Cubic YOs4Sb12 from first principles

This crystal was derived from EuOs4Sb12 (Im-3) by replacing Eu by Ca, then replacing Ca by Y.

How was it computed?
The geometry is from PBE (420 eV cutoff) under symmetry constraints. Values from the machine-learned potential PET-OMAD-S and r2SCAN+D3(BJ) follow a separate relaxation.

Computing times, on virtual CPUs of a shared Intel Xeon (Granite Rapids) server
Method | k-points | One run
PBE | 5×5×5 | 42 s on 1 CPU
r2SCAN+D3(BJ) | 5×5×5 | 55 s on 1 CPU
PET-OMAD-S | n/a | under 1 s on 1 CPU
One run is the wall time to compute the 17-atom cell from scratch, at fixed geometry with those k-points, plus any analysis of its bands, orbitals and charges, which differs between methods.

A machine-learned potential finds that this structure, once disturbed, distorts and gains at least 7 meV per atom. The density of states is a broadened average over interpolated bands, and can be 20% or more from the value at the Fermi level itself. The orbitals' densities at the program's own Fermi level add up to more than the PBE density of states. Two such values in three are over 10% too low, and some by half.

Where are the atoms?
The crystal is cubic (Im-3). Its primitive cell in extended XYZ format, in Å:
17
Lattice="2.7188 -7.6899 0 2.7188 3.8449 -6.6596 2.7188 3.8449 6.6596" pbc="T T T"
Sb 2.683 -0.099 2.248
Sb 3.707 1.348 -4.411
Sb 4.45 -1.348 4.411
Sb 4.45 -3.146 -3.373
Sb 2.683 1.997 -1.038
Sb 5.473 1.897 1.21
Sb 3.707 -4.494 1.038
Sb 5.473 0.099 -2.248
Sb 3.707 3.146 3.373
Sb 4.45 4.494 -1.038
Sb 2.683 -1.897 -1.21
Sb 5.473 -1.997 1.038
Y 0 0 0
Os 4.078 0 0
Os 1.359 1.922 -3.33
Os 1.359 -3.845 0
Os 1.359 1.922 3.33

What does the calculation predict?
Property | PBE | PET-OMAD-S | r2SCAN+D3(BJ)
Formation energy (eV/atom) | −0.100 | −0.108 | −0.189
Volume per atom (Å³) | 24.57 | 23.64 | 23.71
Bulk modulus (GPa) | n/a | 97 | n/a
Density of states within 0.4 eV of E_F (states/eV per atom) | 0.34 | n/a | 0.31

It has no band gap in PBE, and the states at the Fermi level are mainly Os d and Sb p.

What is known of its stability?
At 0 K, PET-OMAD-S finds it unstable, with imaginary vibration at the zone centre (down to 53i cm⁻¹).